Relaxed structures: Hf2PdSi2

In Hf2PdSi2, a fraction x of the Hf atoms was replaced by Ta. Every composition used one cell of 10 atoms with 4 of these sites, and the atoms and the lattice relaxed.

Hf2PdSi2 (Immm), relaxed in HISS (our DFT code):
{"group": "Immm", "cell": {"a": 3.769, "b": 5.371, "c": 8.099}, "sites": [["Hf", "4i", 0, 0, 0.296], ["Pd", "2b", 0, 0.5, 0.5], ["Si", "4g", 0, 0.2816, 0]]}

Hf3TaPd2Si4 (Cm), relaxed in PBEsol (our DFT code):
{"group": "Cm", "cell": {"a": 8.763, "b": 5.3, "c": 7.573, "beta": 115.63}, "sites": [["Hf", "2a", 0.2032, 0.5, 0.3514], ["Hf", "2a", 0.2975, 0, 0.1462], ["Hf", "2a", 0.2979, 0, 0.6512], ["Pd", "2a", 0.4996, 0.5, 0.7498], ["Pd", "2a", 0.5, 0.5, 0.25], ["Si", "4b", 0.0024, 0.2813, 0.5027], ["Si", "4b", 0.4988, 0.2217, 0.9982], ["Ta", "2a", 0.1992, 0.5, 0.8497]]}

Hf3TaPd2Si4 (Cm), relaxed in BEEF-vdW (VASP):
{"group": "Cm", "cell": {"a": 8.824, "b": 5.365, "c": 7.665, "beta": 115.77}, "sites": [["Hf", "2a", 0.2033, 0.5, 0.3514], ["Hf", "2a", 0.2976, 0, 0.1464], ["Hf", "2a", 0.2978, 0, 0.651], ["Pd", "2a", 0.0001, 0, 0.2501], ["Pd", "2a", 0.4995, 0.5, 0.7497], ["Si", "4b", 0.0025, 0.2834, 0.5027], ["Si", "4b", 0.4988, 0.2197, 0.9981], ["Ta", "2a", 0.1991, 0.5, 0.8497]]}

Hf3TaPd2Si4 (Cm), relaxed in HSE06 (our DFT code):
{"group": "Cm", "cell": {"a": 8.818, "b": 5.335, "c": 7.584, "beta": 115.51}, "sites": [["Hf", "2a", 0.203, 0.5, 0.3513], ["Hf", "2a", 0.2978, 0, 0.1459], ["Hf", "2a", 0.2979, 0, 0.6515], ["Pd", "2a", 0.0006, 0, 0.2503], ["Pd", "2a", 0.4991, 0.5, 0.7496], ["Si", "4b", 0.0026, 0.282, 0.503], ["Si", "4b", 0.4989, 0.2215, 0.998], ["Ta", "2a", 0.1985, 0.5, 0.8493]]}

HfTaPdSi2 (Cm), relaxed in r2SCAN (our DFT code):
{"group": "Cm", "cell": {"a": 8.709, "b": 5.291, "c": 3.777, "beta": 115.7}, "sites": [["Hf", "2a", 0.2987, 0, 0.2988], ["Pd", "2a", 0.4997, 0.5, 0.4997], ["Si", "4b", 0.0012, 0.2797, 0.0012], ["Ta", "2a", 0.1991, 0.5, 0.699]]}

HfTaPdSi2 (Cm), relaxed in PBEsol (our DFT code):
{"group": "Cm", "cell": {"a": 8.665, "b": 5.27, "c": 3.768, "beta": 115.77}, "sites": [["Hf", "2a", 0.2987, 0, 0.2988], ["Pd", "2a", 0.4997, 0.5, 0.4996], ["Si", "4b", 0.0011, 0.2792, 0.0011], ["Ta", "2a", 0.1995, 0.5, 0.6994]]}

HfTaPdSi2 (started in Cm), relaxed in BEEF-vdW (VASP):
{"group": "Imm2", "cell": {"a": 3.811, "b": 5.331, "c": 7.858}, "sites": [["Hf", "2b", 0, 0.5, 0.2986], ["Pd", "2a", 0, 0, 0.4997], ["Si", "4d", 0, 0.2189, 0.0011], ["Ta", "2b", 0, 0.5, 0.6994]]}

HfTaPdSi2 (Cm), relaxed in HSE06 (our DFT code):
{"group": "Cm", "cell": {"a": 8.714, "b": 5.297, "c": 3.769, "beta": 115.62}, "sites": [["Hf", "2a", 0.2986, 0, 0.2987], ["Pd", "2a", 0.4997, 0.5, 0.4997], ["Si", "4b", 0.0015, 0.2796, 0.0014], ["Ta", "2a", 0.1988, 0.5, 0.6987]]}

HfTaPdSi2 (Cm), relaxed in HISS (our DFT code):
{"group": "Cm", "cell": {"a": 8.691, "b": 5.28, "c": 3.753, "beta": 115.58}, "sites": [["Hf", "2a", 0.2985, 0, 0.2987], ["Pd", "2a", 0.4997, 0.5, 0.4996], ["Si", "4b", 0.0015, 0.2799, 0.0015], ["Ta", "2a", 0.1987, 0.5, 0.6987]]}

HfTa3Pd2Si4 (Cm), relaxed in PBEsol (our DFT code):
{"group": "Cm", "cell": {"a": 8.576, "b": 5.225, "c": 7.534, "beta": 116.05}, "sites": [["Hf", "2a", 0.2982, 0, 0.15], ["Pd", "2a", 0.0006, 0, 0.2502], ["Pd", "2a", 0.4984, 0.5, 0.7494], ["Si", "4b", 0.0028, 0.2762, 0.5022], ["Si", "4b", 0.4981, 0.221, 0.9981], ["Ta", "2a", 0.1984, 0.5, 0.8469], ["Ta", "2a", 0.1997, 0.5, 0.3521], ["Ta", "2a", 0.3028, 0, 0.6506]]}

HfTa3Pd2Si4 (Cm), relaxed in BEEF-vdW (VASP):
{"group": "Cm", "cell": {"a": 8.644, "b": 5.285, "c": 7.617, "beta": 116.14}, "sites": [["Hf", "2a", 0.298, 0, 0.15], ["Pd", "2a", 0.0003, 0, 0.2499], ["Pd", "2a", 0.4988, 0.5, 0.7498], ["Si", "4b", 0.003, 0.2777, 0.5024], ["Si", "4b", 0.498, 0.2191, 0.998], ["Ta", "2a", 0.1985, 0.5, 0.8471], ["Ta", "2a", 0.1996, 0.5, 0.352], ["Ta", "2a", 0.3027, 0, 0.6504]]}

HfTa3Pd2Si4 (Cm), relaxed in HSE06 (our DFT code):
{"group": "Cm", "cell": {"a": 8.617, "b": 5.241, "c": 7.539, "beta": 115.93}, "sites": [["Hf", "2a", 0.2981, 0, 0.1502], ["Pd", "2a", 0.0001, 0, 0.2499], ["Pd", "2a", 0.4988, 0.5, 0.7498], ["Si", "4b", 0.0031, 0.2758, 0.5025], ["Si", "4b", 0.4981, 0.2207, 0.9979], ["Ta", "2a", 0.198, 0.5, 0.8462], ["Ta", "2a", 0.1993, 0.5, 0.3524], ["Ta", "2a", 0.3032, 0, 0.6507]]}

Ta2PdSi2 (Immm), relaxed in PBEsol (our DFT code):
{"group": "Immm", "cell": {"a": 3.763, "b": 5.184, "c": 7.616}, "sites": [["Pd", "2b", 0, 0.5, 0.5], ["Si", "4g", 0, 0.2765, 0], ["Ta", "4i", 0, 0, 0.3013]]}

Ta2PdSi2 (Immm), relaxed in BEEF-vdW (VASP):
{"group": "Immm", "cell": {"a": 3.804, "b": 5.241, "c": 7.673}, "sites": [["Pd", "2b", 0, 0.5, 0.5], ["Si", "4g", 0, 0.2779, 0], ["Ta", "4i", 0, 0, 0.3011]]}

Ta2PdSi2 (Immm), relaxed in HSE06 (our DFT code):
{"group": "Immm", "cell": {"a": 3.765, "b": 5.191, "c": 7.653}, "sites": [["Pd", "2b", 0, 0.5, 0.5], ["Si", "4g", 0, 0.2761, 0], ["Ta", "4i", 0, 0, 0.3015]]}

Ta2PdSi2 (Immm), relaxed in HISS (our DFT code):
{"group": "Immm", "cell": {"a": 3.75, "b": 5.17, "c": 7.637}, "sites": [["Pd", "2b", 0, 0.5, 0.5], ["Si", "4g", 0, 0.2761, 0], ["Ta", "4i", 0, 0, 0.3014]]}
